Cs2La2ZnCdS6 (Amm2)

Cs2La2ZnCdS6 was modelled from CsLaCdTe3 (Cmcm) by replacing 50% of the Cd by Zn in an ordered pattern, then replacing Te by S.

r2SCAN: meta-GGA DFT (our DFT code), gave the structure
HSE06: hybrid DFT (our DFT code), at the r2SCAN geometry
PBEsol: plane-wave DFT (our DFT code), relaxed for itself

Computing times, on virtual CPUs of a shared AMD EPYC server
Method | k-points | One run
r2SCAN (our DFT code) | 6×6×2 | 2.3 min on 1 CPU
PBEsol (our DFT code) | 6×6×2 | 59 s on 1 CPU
r2SCAN+D4 (our DFT code) | 6×6×2 | 95 s on 1 CPU
ωB97X (VASP) | 3×3×1 | not given
HSE06 (our DFT code) | 3×3×1 | 71 s on 1 CPU
One run is the wall time to compute the 12-atom cell from scratch, at fixed geometry with those k-points, plus any analysis of its bands, orbitals and charges, which differs between methods.

The formation energy's elemental references include the S8 molecule.

The crystal is orthorhombic (Amm2). Its primitive cell in extended XYZ format, in Å:
12
Lattice="2.1336 -7.7265 0 2.1336 7.7265 0 0 0 11.2251" pbc="T T T"
Zn 2.134 0.61 2.806
Cd 2.134 -0.614 8.419
S 2.134 6.977 2.806
S 2.134 -6.838 8.419
S 2.134 -1.854 6.256
S 2.134 1.773 4.788
S 2.134 1.773 0.824
S 2.134 -1.854 10.582
Cs 2.134 -3.701 2.806
Cs 2.134 3.73 8.419
La 2.134 7.725 0.035
La 2.134 7.725 5.578

La has 6 S at 2.87 to 2.98 Å.

Property | r2SCAN | HSE06 | PBEsol
Band gap (eV) | 3.13 | 3.69 | 2.60
Formation energy (eV/atom) | −1.770 | n/a | −1.532
Volume per atom (Å³) | 30.84 | n/a | 29.45
Mean static permittivity | 11.1 | n/a | 11.6
Bulk modulus (GPa) | n/a | n/a | 25
Harmonic-mean electron mass (m_e) | 0.396 | n/a | 0.356

In r2SCAN the gap is direct; the valence edge is mainly S p. ωB97X typically makes a semiconductor's gap 4.2 eV too wide. The hybrid ωB97X in the program VASP disagrees on the band gap, giving 8.50 eV.

At 0 K, r2SCAN finds no imaginary vibration at the zone centre.